Relaxed structures: PtNiGe2

Films of PtNiGe2 with (010) faces were cut to different thicknesses. Each has the bulk's composition, and bare surfaces. Indices refer to the conventional cell of the ordered crystal (P21/m). The in-plane lattice was held at the bulk's, and all atoms relaxed.

The (010) surface of PtNiGe2 (P21/m), 3.6 Å film, relaxed in r2SCAN:
8
Lattice="6.0642 0.0032 0 -0.004 5.4576 0 0 0 14.7977" pbc="T T F"
Ge 6.06 4.197 6.05
Ge 3.032 1.265 6.051
Ni 1.515 0.001 7.398
Ni 4.549 0.002 7.4
Pt 1.514 2.73 7.398
Pt 4.547 2.731 7.4
Ge 0 1.264 8.748
Ge 3.028 4.196 8.747

The (010) surface of PtNiGe2 (P21/m), 5.4 Å film, relaxed in r2SCAN:
12
Lattice="6.0642 0.0032 0 -0.004 5.4576 0 0 0 16.5954" pbc="T T F"
Ge 2.64 0.923 6.54
Ge 0.42 3.877 6.517
Pt 4.279 2.787 6.617
Ni 4.836 0.037 6.788
Ge 5.591 1.613 8.298
Pt 1.774 2.686 8.298
Ge 3.457 4.452 8.298
Ni 1.171 5.414 8.298
Ni 4.836 0.037 9.807
Pt 4.279 2.787 9.978
Ge 2.64 0.923 10.055
Ge 0.42 3.877 10.079

The (010) surface of PtNiGe2 (P21/m), 5.4 Å film, relaxed in PBEsol:
12
Lattice="6.0044 -0.0001 0 -0.0068 5.4429 0 0 0 16.5954" pbc="T T F"
Ge 2.589 0.909 6.526
Ge 0.433 3.857 6.516
Pt 4.219 2.783 6.614
Ni 4.797 0.044 6.758
Ge 5.525 1.607 8.298
Pt 1.776 2.67 8.298
Ge 3.44 4.458 8.298
Ni 1.15 5.394 8.298
Ni 4.797 0.044 9.837
Pt 4.219 2.783 9.981
Ge 2.589 0.909 10.069
Ge 0.433 3.857 10.08

The (010) surface of PtNiGe2 (P21/m), 7.2 Å film, relaxed in r2SCAN:
16
Lattice="6.0642 0.0032 0 -0.004 5.4576 0 0 0 18.393" pbc="T T F"
Ge 0.425 3.844 6.436
Ge 2.698 0.871 6.478
Pt 4.303 2.778 6.662
Ni 4.876 0.034 6.806
Pt 1.789 2.685 8.158
Ni 1.206 5.416 8.202
Ge 5.568 1.585 8.387
Ge 3.534 4.448 8.362
Ge 2.527 1.012 10.031
Ge 0.492 3.876 10.006
Ni 4.854 0.044 10.191
Pt 4.271 2.776 10.235
Ni 1.185 5.427 11.587
Pt 1.758 2.683 11.731
Ge 3.363 4.589 11.915
Ge 5.636 1.617 11.957

The (010) surface of PtNiGe2 (P21/m), 9.0 Å film, relaxed in r2SCAN:
20
Lattice="6.0642 0.0032 0 -0.004 5.4576 0 0 0 20.1907" pbc="T T F"
Ge 2.642 0.916 6.46
Ge 0.419 3.876 6.493
Pt 4.283 2.786 6.647
Ni 4.847 0.046 6.755
Pt 1.78 2.709 8.235
Ge 5.582 1.581 8.311
Ge 3.502 4.492 8.306
Ni 1.2 5.424 8.304
Ni 4.852 0.019 10.095
Ge 2.479 0.978 10.095
Pt 4.241 2.732 10.095
Ge 0.502 3.867 10.095
Ge 5.582 1.581 11.879
Ge 3.502 4.492 11.885
Ni 1.2 5.424 11.887
Pt 1.78 2.709 11.956
Ni 4.847 0.046 13.436
Pt 4.283 2.786 13.543
Ge 2.642 0.916 13.731
Ge 0.419 3.876 13.698

The (010) surface of PtNiGe2 (P21/m), 9.0 Å film, relaxed in PBEsol:
20
Lattice="6.0044 -0.0001 0 -0.0068 5.4429 0 0 0 20.1907" pbc="T T F"
Ge 2.591 0.894 6.457
Ge 0.43 3.855 6.491
Pt 4.222 2.781 6.641
Ni 4.812 0.054 6.74
Pt 1.782 2.692 8.238
Ge 5.515 1.586 8.318
Ge 3.485 4.493 8.315
Ni 1.169 5.4 8.307
Ni 4.83 0.03 10.095
Ge 2.435 0.967 10.095
Pt 4.175 2.735 10.095
Ge 0.506 3.845 10.095
Ge 5.515 1.586 11.873
Ge 3.485 4.493 11.875
Ni 1.169 5.4 11.883
Pt 1.782 2.692 11.953
Ni 4.812 0.054 13.451
Pt 4.222 2.781 13.55
Ge 2.591 0.894 13.734
Ge 0.43 3.855 13.699
